Relaxed structures: HfZn2Ge

One point defect at a time was put into HfZn2Ge: Ge vacancy; C interstitial. The perfect cell has 32 atoms. Its lattice was held, and the atoms relaxed.

A neutral Ge vacancy in HfZn2Ge (P4/mmm), 32-atom cell, relaxed in PBEsol:
{"group": "I4/mmm", "cell": {"a": 11.05, "c": 8.28}, "sites": [["Ge", "2b", 0, 0, 0.5], ["Ge", "4c", 0, 0.5, 0], ["Ge", "8h", 0.249, 0.249, 0], ["Hf", "8i", 0, 0.2556, 0], ["Hf", "8j", 0, 0.2475, 0.5], ["Zn", "16k", 0.1258, 0.3742, 0.25], ["Zn", "16m", 0.1188, 0.1188, 0.2387]]}

A neutral C interstitial in HfZn2Ge (P4/mmm), 32-atom cell, relaxed in PBEsol:
{"group": "I4/mmm", "cell": {"a": 11.05, "c": 8.28}, "sites": [["C", "2a", 0, 0, 0], ["Ge", "16n", 0, 0.2518, 0.2579], ["Hf", "4d", 0, 0.5, 0.25], ["Hf", "4e", 0, 0, 0.2585], ["Hf", "8f", 0.25, 0.25, 0.25], ["Zn", "8h", 0.1279, 0.1279, 0.5], ["Zn", "8h", 0.1311, 0.1311, 0], ["Zn", "16l", 0.122, 0.3743, 0]]}
